Relaxed structures: CaAlSiH

Biaxial strain was applied to CaAlSiH in the (0001) plane. Positive strain is tensile. Indices refer to the conventional cell of the ordered crystal (P3m1). The atoms and the rest of the lattice relaxed, so that the only stress is the imposed one.

CaAlSiH (P3m1), relaxed in PBEsol+D3 (GPAW):
{"group": "P3m1", "cell": {"a": 4.116, "c": 4.498}, "sites": [["Al", "1a", 0, 0, 0.4631], ["Ca", "1b", "1/3", "2/3", 0.0065], ["H", "1a", 0, 0, 0.0709], ["Si", "1c", "2/3", "1/3", 0.5663]]}

CaAlSiH (P3m1), relaxed in revPBE+D3(BJ) (CP2K):
{"group": "P3m1", "cell": {"a": 4.083, "c": 4.493}, "sites": [["Al", "1a", 0, 0, 0.4575], ["Ca", "1b", "1/3", "2/3", 0.0068], ["H", "1a", 0, 0, 0.0766], ["Si", "1c", "2/3", "1/3", 0.5658]]}

CaAlSiH (P3m1), -1% biaxial strain in the (0001) plane, relaxed in PBEsol (Quantum ESPRESSO):
{"group": "P3m1", "cell": {"a": 4.08, "c": 4.592}, "sites": [["Al", "1a", 0, 0, 0.459], ["Ca", "1b", "1/3", "2/3", 0.0037], ["H", "1a", 0, 0, 0.0758], ["Si", "1c", "2/3", "1/3", 0.5681]]}

CaAlSiH (P3m1), -1% biaxial strain in the (0001) plane, relaxed in PBEsol+D3 (GPAW):
{"group": "P3m1", "cell": {"a": 4.075, "c": 4.545}, "sites": [["Al", "1a", 0, 0, 0.4597], ["Ca", "1b", "1/3", "2/3", 0.0052], ["H", "1a", 0, 0, 0.0727], ["Si", "1c", "2/3", "1/3", 0.5692]]}

CaAlSiH (P3m1), -1% biaxial strain in the (0001) plane, relaxed in revPBE+D3(BJ) (CP2K):
{"group": "P3m1", "cell": {"a": 4.042, "c": 4.53}, "sites": [["Al", "1a", 0, 0, 0.455], ["Ca", "1b", "1/3", "2/3", 0.006], ["H", "1a", 0, 0, 0.0776], ["Si", "1c", "2/3", "1/3", 0.5681]]}

CaAlSiH (P3m1), -2% biaxial strain in the (0001) plane, relaxed in PBEsol (Quantum ESPRESSO):
{"group": "P3m1", "cell": {"a": 4.039, "c": 4.637}, "sites": [["Al", "1a", 0, 0, 0.4561], ["Ca", "1b", "1/3", "2/3", 0.0024], ["H", "1a", 0, 0, 0.0774], ["Si", "1c", "2/3", "1/3", 0.5708]]}

CaAlSiH (P3m1), -2% biaxial strain in the (0001) plane, relaxed in PBEsol+D3 (GPAW):
{"group": "P3m1", "cell": {"a": 4.033, "c": 4.591}, "sites": [["Al", "1a", 0, 0, 0.4565], ["Ca", "1b", "1/3", "2/3", 0.0039], ["H", "1a", 0, 0, 0.0744], ["Si", "1c", "2/3", "1/3", 0.572]]}

CaAlSiH (P3m1), -2% biaxial strain in the (0001) plane, relaxed in revPBE+D3(BJ) (CP2K):
{"group": "P3m1", "cell": {"a": 4.001, "c": 4.566}, "sites": [["Al", "1a", 0, 0, 0.4524], ["Ca", "1b", "1/3", "2/3", 0.0051], ["H", "1a", 0, 0, 0.0787], ["Si", "1c", "2/3", "1/3", 0.5705]]}

CaAlSiH (P3m1), -3% biaxial strain in the (0001) plane, relaxed in PBEsol (Quantum ESPRESSO):
{"group": "P3m1", "cell": {"a": 3.998, "c": 4.682}, "sites": [["Al", "1a", 0, 0, 0.4532], ["Ca", "1b", "1/3", "2/3", 0.001], ["H", "1a", 0, 0, 0.079], ["Si", "1c", "2/3", "1/3", 0.5735]]}

CaAlSiH (P3m1), -3% biaxial strain in the (0001) plane, relaxed in PBEsol+D3 (GPAW):
{"group": "P3m1", "cell": {"a": 3.992, "c": 4.636}, "sites": [["Al", "1a", 0, 0, 0.4534], ["Ca", "1b", "1/3", "2/3", 0.0024], ["H", "1a", 0, 0, 0.076], ["Si", "1c", "2/3", "1/3", 0.5749]]}

CaAlSiH (P3m1), -3% biaxial strain in the (0001) plane, relaxed in revPBE+D3(BJ) (CP2K):
{"group": "P3m1", "cell": {"a": 3.961, "c": 4.602}, "sites": [["Al", "1a", 0, 0, 0.4499], ["Ca", "1b", "1/3", "2/3", 0.0042], ["H", "1a", 0, 0, 0.0797], ["Si", "1c", "2/3", "1/3", 0.573]]}

CaAlSiH (P3m1), -3% biaxial strain in the (0001) plane, other dimensions held, relaxed in PBEsol (Quantum ESPRESSO):
{"group": "P3m1", "cell": {"a": 3.998, "c": 4.547}, "sites": [["Al", "1a", 0, 0, 0.4571], ["Ca", "1b", "1/3", "2/3", 0.0052], ["H", "1a", 0, 0, 0.0721], ["Si", "1c", "2/3", "1/3", 0.5722]]}

CaAlSiH (P3m1), -3% biaxial strain in the (0001) plane, other dimensions held, relaxed in PBEsol+D3 (GPAW):
{"group": "P3m1", "cell": {"a": 3.992, "c": 4.498}, "sites": [["Al", "1a", 0, 0, 0.4577], ["Ca", "1b", "1/3", "2/3", 0.0069], ["H", "1a", 0, 0, 0.0688], ["Si", "1c", "2/3", "1/3", 0.5733]]}

CaAlSiH (P3m1), -3% biaxial strain in the (0001) plane, other dimensions held, relaxed in revPBE+D3(BJ) (CP2K):
{"group": "P3m1", "cell": {"a": 3.961, "c": 4.494}, "sites": [["Al", "1a", 0, 0, 0.4528], ["Ca", "1b", "1/3", "2/3", 0.0073], ["H", "1a", 0, 0, 0.0743], ["Si", "1c", "2/3", "1/3", 0.5722]]}
